Relaxed structures: MgZn2O3

In MgZn2O3, a fraction x of the Mg atoms was replaced by Sn. Every composition used one cell of 12 atoms with 2 of these sites, and the atoms and the lattice relaxed.

SnZn2O3 (Cm), unstable to distortion according to a learned potential, relaxed in PBE (VASP):
{"group": "Cm", "cell": {"a": 13.044, "b": 3.35, "c": 8.437, "beta": 108.11}, "sites": [["O", "2a", 0.0532, 0.5, 0.7266], ["O", "2a", 0.0667, 0.5, 0.0808], ["O", "2a", 0.1675, 0, 0.4828], ["O", "2a", 0.2496, 0, 0.1649], ["O", "2a", 0.3584, 0.5, 0.7974], ["O", "2a", 0.3865, 0.5, 0.4541], ["Sn", "2a", 0.2022, 0.5, 0.9665], ["Sn", "2a", 0.4095, 0, 0.3084], ["Zn", "2a", 0.0547, 0, 0.6084], ["Zn", "2a", 0.1085, 0, 0.2284], ["Zn", "2a", 0.2634, 0.5, 0.5657], ["Zn", "2a", 0.4404, 0, 0.8553]]}
